Relaxed structures: NaScBi2Sb2

In NaScBi2Sb2, every Sb atom was replaced by P or As. Each began in the structure of NaScBi2Sb2, and the atoms and the lattice relaxed within its symmetry.

NaScBi2Sb2 (Pm), relaxed in PBE (VASP):
{"group": "Pm", "cell": {"a": 4.622, "b": 4.326, "c": 8.773, "beta": 105.19}, "sites": [["Bi", "1a", 0.4444, 0, 0.3912], ["Bi", "1a", 0.7385, 0, 0.9768], ["Na", "1b", 0.8963, 0.5, 0.2946], ["Sb", "1b", 0.2433, 0.5, 0.9868], ["Sb", "1b", 0.5733, 0.5, 0.6444], ["Sc", "1a", 0.1041, 0, 0.7062]]}

NaScBi2As2 (Pm), held on the lattice of NaScBi2Sb2, relaxed in PBE (VASP):
{"group": "Pm", "cell": {"a": 4.622, "b": 4.326, "c": 8.772, "beta": 105.19}, "sites": [["As", "1b", 0.2284, 0.5, 0.9582], ["As", "1b", 0.5772, 0.5, 0.6544], ["Bi", "1a", 0.4637, 0, 0.4261], ["Bi", "1a", 0.735, 0, 0.9727], ["Na", "1b", 0.8896, 0.5, 0.2762], ["Sc", "1a", 0.1061, 0, 0.7124]]}
